Relaxed structures: Li3Ga2

One point defect at a time was put into Li3Ga2: Ga-on-Li antisite (next to 7 Ga and 7 Li); Ga vacancy; C interstitial. The perfect cell has 35 atoms. Its lattice was held, and the atoms relaxed.

Li3Ga2 (R-3m), relaxed in PBEsol (GPAW):
{"group": "R-3m", "cell": {"a": 4.342, "c": 13.79}, "sites": [["Ga", "6c", 0, 0, 0.2005], ["Li", "3a", 0, 0, 0], ["Li", "6c", 0, 0, 0.4035]]}

A neutral Ga-on-Li antisite (next to 7 Ga and 7 Li) in Li3Ga2 (R-3m), 35-atom cell, relaxed in PBEsol (GPAW):
{"group": "R3", "cell": {"a": 11.488, "c": 13.79}, "sites": [["Ga", "3a", 0, 0, 0.1903], ["Ga", "3a", 0, 0, 0.3867], ["Ga", "3a", 0, 0, 0.7968], ["Ga", "9b", 0.0474, 0.2341, 0.4674], ["Ga", "9b", 0.0488, 0.2377, 0.8672], ["Ga", "9b", 0.1405, 0.7135, 0.7996], ["Ga", "9b", 0.1415, 0.7155, 0.2057], ["Li", "3a", 0, 0, 0.5908], ["Li", "3a", 0, 0, 0.9949], ["Li", "9b", 0.0447, 0.2378, 0.0702], ["Li", "9b", 0.0456, 0.2348, 0.2645], ["Li", "9b", 0.0459, 0.2345, 0.6661], ["Li", "9b", 0.1372, 0.7148, 0.003], ["Li", "9b", 0.1447, 0.7149, 0.4057], ["Li", "9b", 0.1449, 0.7176, 0.5975]]}

A neutral Ga vacancy in Li3Ga2 (R-3m), 35-atom cell, relaxed in PBEsol (GPAW):
{"group": "R3", "cell": {"a": 11.488, "c": 13.79}, "sites": [["Ga", "3a", 0, 0, 0.2023], ["Ga", "9b", 0.0356, 0.2356, 0.4688], ["Ga", "9b", 0.0473, 0.2443, 0.8644], ["Ga", "9b", 0.1367, 0.7117, 0.813], ["Ga", "9b", 0.1391, 0.7034, 0.2082], ["Li", "3a", 0, 0, 0.4098], ["Li", "3a", 0, 0, 0.6066], ["Li", "3a", 0, 0, 0.8393], ["Li", "9b", 0.0376, 0.2047, 0.0661], ["Li", "9b", 0.049, 0.2484, 0.6671], ["Li", "9b", 0.0535, 0.2382, 0.264], ["Li", "9b", 0.1463, 0.7152, 0.4118], ["Li", "9b", 0.1473, 0.721, 0.0111], ["Li", "9b", 0.1477, 0.7082, 0.6061]]}

A neutral C interstitial in Li3Ga2 (R-3m), 35-atom cell, relaxed in PBEsol (GPAW):
36
Lattice="6.5129 -1.2534 -4.5968 -4.3419 -5.0136 -4.5968 -2.171 6.267 -4.5968" pbc="T T T"
Ga -0.034 0.027 -10.947
Li -2.148 -1.272 -10.168
Li -0.072 2.528 -10.194
Li 2.178 -1.021 -10.111
Li 0.023 -2.478 -9.17
Li -2.159 1.243 -9.147
Li 2.123 1.391 -9.117
Li 4.303 4.786 -9.006
Li 2.163 -3.974 -8.339
Li -4.323 -0.007 -8.22
Li 0.066 0.034 -8.199
Li 2.07 3.831 -8.217
Ga 2.15 -1.337 -7.38
Ga -2.075 -1.144 -7.444
Ga 0.008 2.505 -7.416
Ga 4.206 2.592 -7.397
Ga -0.056 -5.002 -7.269
Ga -4.336 2.472 -7.269
Ga -4.351 -2.117 -6.684
Ga 4.287 -2.569 -6.436
Ga -0.078 -2.507 -6.39
Ga 2.181 1.197 -6.391
Ga -2.123 1.268 -6.433
Ga 0.013 4.93 -6.433
C -4.344 -3.679 -5.553
Li -2.208 3.713 -5.561
Li -2.273 -3.852 -5.468
Li -0.008 -0.012 -5.474
Li 4.433 -0.039 -5.49
Li 0.004 2.522 -4.753
Li -2.241 -1.269 -4.617
Li 2.171 -1.227 -4.622
Li -0.035 -2.464 -3.6
Li -2.196 1.268 -3.607
Li 2.155 1.283 -3.587
Ga -0.016 -0.012 -2.557
